Relaxed structures: K3TeH

In K3TeH, every K atom was replaced by Rb or Cs. Each began in the structure of K3TeH, and the atoms and the lattice relaxed within its symmetry.

K3TeH (Pm-3m), relaxed in HSE06 (VASP):
{"group": "Pm-3m", "cell": {"a": 5.361}, "sites": [["H", "1b", 0.5, 0.5, 0.5], ["K", "3c", 0, 0.5, 0.5], ["Te", "1a", 0, 0, 0]]}

K3TeH (Pm-3m), relaxed in PBEsol (VASP):
{"group": "Pm-3m", "cell": {"a": 5.289}, "sites": [["H", "1b", 0.5, 0.5, 0.5], ["K", "3c", 0, 0.5, 0.5], ["Te", "1a", 0, 0, 0]]}

K3TeH (Pm-3m), relaxed in SG4 (VASP):
{"group": "Pm-3m", "cell": {"a": 5.309}, "sites": [["H", "1b", 0.5, 0.5, 0.5], ["K", "3c", 0, 0.5, 0.5], ["Te", "1a", 0, 0, 0]]}

K3TeH (Pm-3m), relaxed in LDA (SIESTA):
{"group": "Pm-3m", "cell": {"a": 5.17}, "sites": [["H", "1b", 0.5, 0.5, 0.5], ["K", "3c", 0, 0.5, 0.5], ["Te", "1a", 0, 0, 0]]}

Rb3TeH (Pm-3m), relaxed in HSE06 (VASP):
{"group": "Pm-3m", "cell": {"a": 5.63}, "sites": [["H", "1b", 0.5, 0.5, 0.5], ["Rb", "3c", 0, 0.5, 0.5], ["Te", "1a", 0, 0, 0]]}

Rb3TeH (Pm-3m), relaxed in PBEsol (VASP):
{"group": "Pm-3m", "cell": {"a": 5.537}, "sites": [["H", "1b", 0.5, 0.5, 0.5], ["Rb", "3c", 0, 0.5, 0.5], ["Te", "1a", 0, 0, 0]]}

Rb3TeH (Pm-3m), relaxed in SG4 (VASP):
{"group": "Pm-3m", "cell": {"a": 5.558}, "sites": [["H", "1b", 0.5, 0.5, 0.5], ["Rb", "3c", 0, 0.5, 0.5], ["Te", "1a", 0, 0, 0]]}

Rb3TeH (Pm-3m), relaxed in LDA (SIESTA):
{"group": "Pm-3m", "cell": {"a": 5.427}, "sites": [["H", "1b", 0.5, 0.5, 0.5], ["Rb", "3c", 0, 0.5, 0.5], ["Te", "1a", 0, 0, 0]]}

Cs3TeH (Pm-3m), unstable to distortion according to a learned potential, relaxed in HSE06 (VASP):
{"group": "Pm-3m", "cell": {"a": 5.927}, "sites": [["Cs", "3c", 0, 0.5, 0.5], ["H", "1b", 0.5, 0.5, 0.5], ["Te", "1a", 0, 0, 0]]}

Cs3TeH (Pm-3m), unstable to distortion according to a learned potential, relaxed in PBEsol (VASP):
{"group": "Pm-3m", "cell": {"a": 5.79}, "sites": [["Cs", "3c", 0, 0.5, 0.5], ["H", "1b", 0.5, 0.5, 0.5], ["Te", "1a", 0, 0, 0]]}

Cs3TeH (Pm-3m), unstable to distortion according to a learned potential, relaxed in r2SCAN (VASP):
{"group": "Pm-3m", "cell": {"a": 5.909}, "sites": [["Cs", "3c", 0, 0.5, 0.5], ["H", "1b", 0.5, 0.5, 0.5], ["Te", "1a", 0, 0, 0]]}

Cs3TeH (Pm-3m), unstable to distortion according to a learned potential, relaxed in SG4 (VASP):
{"group": "Pm-3m", "cell": {"a": 5.808}, "sites": [["Cs", "3c", 0, 0.5, 0.5], ["H", "1b", 0.5, 0.5, 0.5], ["Te", "1a", 0, 0, 0]]}

Cs3TeH (Pm-3m), unstable to distortion according to a learned potential, relaxed in LDA (SIESTA):
{"group": "Pm-3m", "cell": {"a": 5.67}, "sites": [["Cs", "3c", 0, 0.5, 0.5], ["H", "1b", 0.5, 0.5, 0.5], ["Te", "1a", 0, 0, 0]]}

Rb3TeH (Pm-3m), held on the lattice of K3TeH, relaxed in HSE06 (VASP):
{"group": "Pm-3m", "cell": {"a": 5.36}, "sites": [["H", "1b", 0.5, 0.5, 0.5], ["Rb", "3c", 0, 0.5, 0.5], ["Te", "1a", 0, 0, 0]]}

Rb3TeH (Pm-3m), held on the lattice of K3TeH, relaxed in PBEsol (VASP):
{"group": "Pm-3m", "cell": {"a": 5.289}, "sites": [["H", "1b", 0.5, 0.5, 0.5], ["Rb", "3c", 0, 0.5, 0.5], ["Te", "1a", 0, 0, 0]]}

Rb3TeH (Pm-3m), held on the lattice of K3TeH, relaxed in r2SCAN (VASP):
{"group": "Pm-3m", "cell": {"a": 5.339}, "sites": [["H", "1b", 0.5, 0.5, 0.5], ["Rb", "3c", 0, 0.5, 0.5], ["Te", "1a", 0, 0, 0]]}

Rb3TeH (Pm-3m), held on the lattice of K3TeH, relaxed in SG4 (VASP):
{"group": "Pm-3m", "cell": {"a": 5.309}, "sites": [["H", "1b", 0.5, 0.5, 0.5], ["Rb", "3c", 0, 0.5, 0.5], ["Te", "1a", 0, 0, 0]]}

Rb3TeH (Pm-3m), held on the lattice of K3TeH, relaxed in LDA (SIESTA):
{"group": "Pm-3m", "cell": {"a": 5.17}, "sites": [["H", "1b", 0.5, 0.5, 0.5], ["Rb", "3c", 0, 0.5, 0.5], ["Te", "1a", 0, 0, 0]]}
